Ba2AsSbS6 (Fm-3m)

Ba2AsSbS6 was modelled from Ba2BiSbS6 (Fm-3m; itself made from Ba2BiSbO6 by substitution) by replacing Bi by As.

VASP relaxed the cell in LDA, with PBE PAW potentials (S, As, Sb, Ba_sv), a 450 eV cutoff, Gaussian smearing of 0.1 eV. A copy was also relaxed with the machine-learned potential PET-OMat-S.

Computing times, on virtual CPUs of a shared server
Method | k-points | One run
LDA (VASP) | 6×6×6 | 3.7 min on 1 CPU
PET-OMat-S | n/a | under 1 s on 1 CPU
One run is the wall time to compute the 10-atom cell from scratch, at fixed geometry with those k-points, plus any analysis of its bands, orbitals and charges, which differs between methods.

A machine-learned potential finds that this structure, once disturbed, distorts and gains at least 94 meV per atom. The density of states is a broadened average over interpolated bands, and can be 20% or more from the value at the Fermi level itself. The formation energy's elemental references include the S8 molecule.

data_Ba2AsSbS6
_symmetry_space_group_name_H-M 'Fm-3m'
_symmetry_Int_Tables_number 225
_cell_length_a 9.812
_cell_length_b 9.812
_cell_length_c 9.812
_cell_angle_alpha 90
_cell_angle_beta 90
_cell_angle_gamma 90
loop_
_atom_site_label
_atom_site_fract_x
_atom_site_fract_y
_atom_site_fract_z
S1 0 0 0.2552
Sb1 0 0 0
Ba1 0.25 0.25 0.25
As1 0 0 0.5

Formation energy (eV/atom): LDA gives −0.983, PET-OMat-S gives −0.826
Volume per atom (Å³): LDA gives 23.62, PET-OMat-S gives 25.03
Bulk modulus (GPa): PET-OMat-S gives 57
Density of states at E_F (states/eV per atom): LDA gives 0.45

It has no band gap in LDA, and the states at the Fermi level are mainly S p.

At 0 K, PET-OMat-S finds it unstable, with imaginary vibration at the zone centre (down to 148i cm⁻¹).